Computed properties of TiTaCu2 (P-6m2)

The starting structure is that of Ti (P6_3/mmc), with 1/2 of the Ti replaced by Cu and 1/4 of the Ti replaced by Ta in one ordered arrangement.

The geometry is from r2SCAN (our DFT code, 500 eV cutoff) under symmetry constraints. Values from PBEsol (our DFT code) follow a separate relaxation.

Computing times, on virtual CPUs of a shared Intel Xeon (Granite Rapids) server
Method | k-points | One run
r2SCAN (our DFT code) | 17×17×5 | 1.7 min on 1 CPU
r2SCAN (VASP) | 17×17×5 | not given
PBEsol (our DFT code) | 17×17×5 | 50 s on 1 CPU
r2SCAN+rVV10 (VASP) | 17×17×5 | not given
One run is the wall time to compute the 4-atom cell from scratch, at fixed geometry with those k-points, plus any analysis of its bands, orbitals and charges, which differs between methods.

The plasma energy is the unscreened one, from the bands' slopes on the Fermi surface, which was sampled on a fine grid of its own, and not on the k-mesh. It is not the plasmon's energy, which is shifted by transitions between bands. Among metals that have been measured, Drude fits to optical data mostly come within 10% of such values for simple and noble metals. They are up to about 40% lower for transition metals and their compounds, and lower still for strongly correlated ones. The mean over directions is a root mean square. Spin-orbit coupling can matter with Ta: in tests on metals with 5d elements, it lowered the plasma energy by 5% typically and 17% at most. The product ρλ of resistivity and mean free path follows from the Fermi surface alone, which was sampled on a fine grid of its own, and not on the k-mesh. It assumes one mean free path λ for all electrons, and gives neither ρ nor λ by itself. The smaller it is, the less resistivity a thin film's or wire's surfaces add. As a guide to real films it is rough: among metals that have been measured, fits to resistivity against thickness match it for some, and are larger for most, at times tenfold. The mean over directions is a harmonic one. Spin-orbit coupling can matter with Ta: in tests on W and Pt, it raised ρλ by 10 to 25%.

data_TiTaCu2
_symmetry_space_group_name_H-M 'P-6m2'
_symmetry_Int_Tables_number 187
_cell_length_a 2.743
_cell_length_b 2.743
_cell_length_c 9.077
_cell_angle_alpha 90
_cell_angle_beta 90
_cell_angle_gamma 120
loop_
_atom_site_label
_atom_site_fract_x
_atom_site_fract_y
_atom_site_fract_z
Ti1 0.6667 0.3333 0
Cu1 0 0 0.2472
Ta1 0.6667 0.3333 0.5

At 0 K, PBEsol finds an imaginary vibration in a supercell of 128 atoms, which may only come from too few k-points. In r2SCAN it is unstable against its elements.

Property | Method and value
Formation energy (eV/atom) | r2SCAN gives 0.232, PBEsol gives 0.194
Volume per atom (Å³) | r2SCAN gives 14.79, PBEsol gives 14.48
Drude plasma energy (mean over directions), in eV | r2SCAN gives 4.49, PBEsol gives 4.53
Resistivity times mean free path, ρλ (mean over directions), in 10⁻¹⁶ Ω m² | r2SCAN gives 9.34, PBEsol gives 9.64

It has no band gap in r2SCAN, and the states at the Fermi level are mainly Ti d and Ta d.